Relaxed structures: SbAlI6

In SbAlI6, every I atom was replaced by Cl or Br. Each began in the structure of SbAlI6, and the atoms and the lattice relaxed within its symmetry.

SbAlI6 (C2/m), relaxed in HSE06+D3 (VASP):
{"group": "C2/m", "cell": {"a": 16.143, "b": 13.452, "c": 7.499, "beta": 114.86}, "sites": [["Al", "4i", 0.2004, 0, 0.3554], ["I", "4i", 0.1317, 0.5, 0.4565], ["I", "4i", 0.1485, 0, 0.9828], ["I", "8j", 0.1083, 0.3254, 0.9223], ["I", "8j", 0.1288, 0.1553, 0.4405], ["Sb", "4g", 0, 0.1931, 0]]}

SbAlI6 (C2/m), relaxed in rev-vdW-DF2 (VASP):
{"group": "C2/m", "cell": {"a": 15.672, "b": 13.064, "c": 7.271, "beta": 116.06}, "sites": [["Al", "4i", 0.204, 0, 0.3743], ["I", "4i", 0.1192, 0.5, 0.4417], ["I", "4i", 0.1442, 0, 0.9792], ["I", "8j", 0.1192, 0.3355, 0.9334], ["I", "8j", 0.1309, 0.1605, 0.4668], ["Sb", "4g", 0, 0.1991, 0]]}

SbAlI6 (C2/m), relaxed in r2SCAN+D3(BJ) (VASP):
{"group": "C2/m", "cell": {"a": 15.785, "b": 13.178, "c": 7.327, "beta": 115.42}, "sites": [["Al", "4i", 0.2027, 0, 0.3664], ["I", "4i", 0.1241, 0.5, 0.4473], ["I", "4i", 0.1476, 0, 0.9815], ["I", "8j", 0.115, 0.3326, 0.9292], ["I", "8j", 0.1305, 0.1581, 0.4569], ["Sb", "4g", 0, 0.1982, 0]]}

SbAlI6 (C2/m), relaxed in vdW-DF-C09 (SIESTA):
{"group": "C2/m", "cell": {"a": 15.548, "b": 12.871, "c": 7.193, "beta": 116.71}, "sites": [["Al", "4i", 0.2051, 0, 0.381], ["I", "4i", 0.1143, 0.5, 0.4348], ["I", "4i", 0.1412, 0, 0.9745], ["I", "8j", 0.1238, 0.3385, 0.9378], ["I", "8j", 0.1319, 0.1641, 0.4756], ["Sb", "4g", 0, 0.2002, 0]]}

SbAlCl6 (C2/m), relaxed in rev-vdW-DF2 (VASP):
{"group": "C2/m", "cell": {"a": 13.874, "b": 11.545, "c": 6.271, "beta": 111.58}, "sites": [["Al", "4i", 0.2145, 0, 0.3861], ["Cl", "4i", 0.1259, 0.5, 0.4266], ["Cl", "4i", 0.1714, 0, 0.0152], ["Cl", "8j", 0.106, 0.3296, 0.9085], ["Cl", "8j", 0.1359, 0.153, 0.4582], ["Sb", "4g", 0, 0.1942, 0]]}

SbAlCl6 (C2/m), relaxed in r2SCAN+D3(BJ) (VASP):
{"group": "C2/m", "cell": {"a": 14.295, "b": 11.172, "c": 6.242, "beta": 109.87}, "sites": [["Al", "4i", 0.2158, 0, 0.3729], ["Cl", "4i", 0.1351, 0.5, 0.4237], ["Cl", "4i", 0.1854, 0, 0.0117], ["Cl", "8j", 0.0942, 0.3238, 0.886], ["Cl", "8j", 0.1369, 0.1565, 0.439], ["Sb", "4g", 0, 0.1843, 0]]}

SbAlCl6 (C2/m), relaxed in vdW-DF-C09 (SIESTA):
{"group": "C2/m", "cell": {"a": 13.638, "b": 11.406, "c": 6.188, "beta": 113.07}, "sites": [["Al", "4i", 0.2166, 0, 0.3969], ["Cl", "4i", 0.1158, 0.5, 0.4245], ["Cl", "4i", 0.1635, 0, 0.0089], ["Cl", "8j", 0.1154, 0.3359, 0.9227], ["Cl", "8j", 0.1374, 0.1563, 0.475], ["Sb", "4g", 0, 0.199, 0]]}

SbAlBr6 (C2/m), relaxed in rev-vdW-DF2 (VASP):
{"group": "C2/m", "cell": {"a": 14.526, "b": 12.223, "c": 6.675, "beta": 114.02}, "sites": [["Al", "4i", 0.2096, 0, 0.3822], ["Br", "4i", 0.1213, 0.5, 0.4356], ["Br", "4i", 0.1569, 0, 0.9985], ["Br", "8j", 0.1138, 0.3337, 0.9227], ["Br", "8j", 0.134, 0.1557, 0.4663], ["Sb", "4g", 0, 0.1988, 0]]}

SbAlBr6 (C2/m), relaxed in r2SCAN+D3(BJ) (VASP):
{"group": "C2/m", "cell": {"a": 14.74, "b": 12.118, "c": 6.688, "beta": 112.36}, "sites": [["Al", "4i", 0.2104, 0, 0.373], ["Br", "4i", 0.1277, 0.5, 0.4351], ["Br", "4i", 0.1689, 0, 0.0016], ["Br", "8j", 0.1059, 0.328, 0.9098], ["Br", "8j", 0.1338, 0.1557, 0.4516], ["Sb", "4g", 0, 0.192, 0]]}

SbAlBr6 (C2/m), relaxed in vdW-DF-C09 (SIESTA):
{"group": "C2/m", "cell": {"a": 14.392, "b": 12.04, "c": 6.615, "beta": 115.04}, "sites": [["Al", "4i", 0.2106, 0, 0.3894], ["Br", "4i", 0.1151, 0.5, 0.4317], ["Br", "4i", 0.1519, 0, 0.993], ["Br", "8j", 0.1199, 0.3379, 0.9308], ["Br", "8j", 0.1348, 0.1593, 0.4766], ["Sb", "4g", 0, 0.2012, 0]]}
